Monoclinic BaCu4P2 from first principles

The starting structure is a calculated one from the Open Quantum Materials Database.

We optimised the atoms and lattice with plane-wave r2SCAN in our DFT code, keeping the symmetry. We then ran the hybrid HSE06 (our DFT code) and the hybrid HSEsol+SOC (our DFT code) on the result. For comparison we relaxed it with PBEsol (our DFT code).

Computing times, on virtual CPUs of a shared AMD EPYC server
Method | k-points | One run
r2SCAN (our DFT code) | 9×9×9 | 2.8 min on 1 CPU
r2SCAN (VASP) | 9×9×9 | not given
PBEsol (our DFT code) | 9×9×9 | 98 s on 1 CPU
MS0 (VASP) | 9×9×9 | not given
r2SCAN+SOC (our DFT code) | 9×9×9 | 78 s on 6 CPUs
HSE06 (our DFT code) | 9×9×9 | 1.7 min on 12 CPUs
HSEsol+SOC (our DFT code) | 9×9×9 | 9 min on 16 CPUs
One run is the wall time to compute the 7-atom cell from scratch, at fixed geometry with those k-points, plus any analysis of its bands, orbitals and charges, which differs between methods.

To within 0.02 Å, the relaxed crystal has the higher symmetry Cmmm. In a test of crystals so near a higher symmetry, about one in twenty had stopped over 1 meV per atom short of its minimum. The formation energy's elemental references include orthorhombic P. HSE06 tends to make a metal's bands too wide and its moments too large, so a GGA is often nearer to measurement. HSEsol+SOC tends to make a metal's bands too wide and its moments too large, so a GGA is often nearer to measurement. HSEsol is HSE06's screened hybrid on PBEsol in place of PBE. The density of states is a broadened average over interpolated bands, and can be 20% or more from the value at the Fermi level itself.

The crystal is monoclinic (C2/m). Its primitive cell in POSCAR format:
BaCu4P2
1.0
-3.9634 0 0.001
0.001 0 -4.0093
-1.9817 -7.6181 0.0005
P Cu Ba
2 4 1
Direct
0.3759 0.5 0.2483
0.6241 0.5 0.7517
0.3066 0 0.3869
0.6934 0 0.6131
0.2003 0.5 0.5993
0.7997 0.5 0.4007
0 0 0

Formation energy (eV/atom): r2SCAN gives −0.492, PBEsol gives −0.448
Volume per atom (Å³): r2SCAN gives 17.29, PBEsol gives 16.66
Bulk modulus (GPa): PBEsol gives 80
Density of states at E_F (states/eV per atom): r2SCAN gives 0.36, HSE06 gives 0.29, PBEsol gives 0.37, HSEsol+SOC gives 0.29
Shear modulus (GPa): PBEsol gives 36
Debye temperature from elasticity (K): PBEsol gives 307
Highest phonon at Γ (cm⁻¹): PBEsol gives 344

It has no band gap in r2SCAN, and the states at the Fermi level are mainly P p and Cu d. It has none in HSE06 or HSEsol+SOC either.

At 0 K, PBEsol finds no imaginary vibration at the zone centre.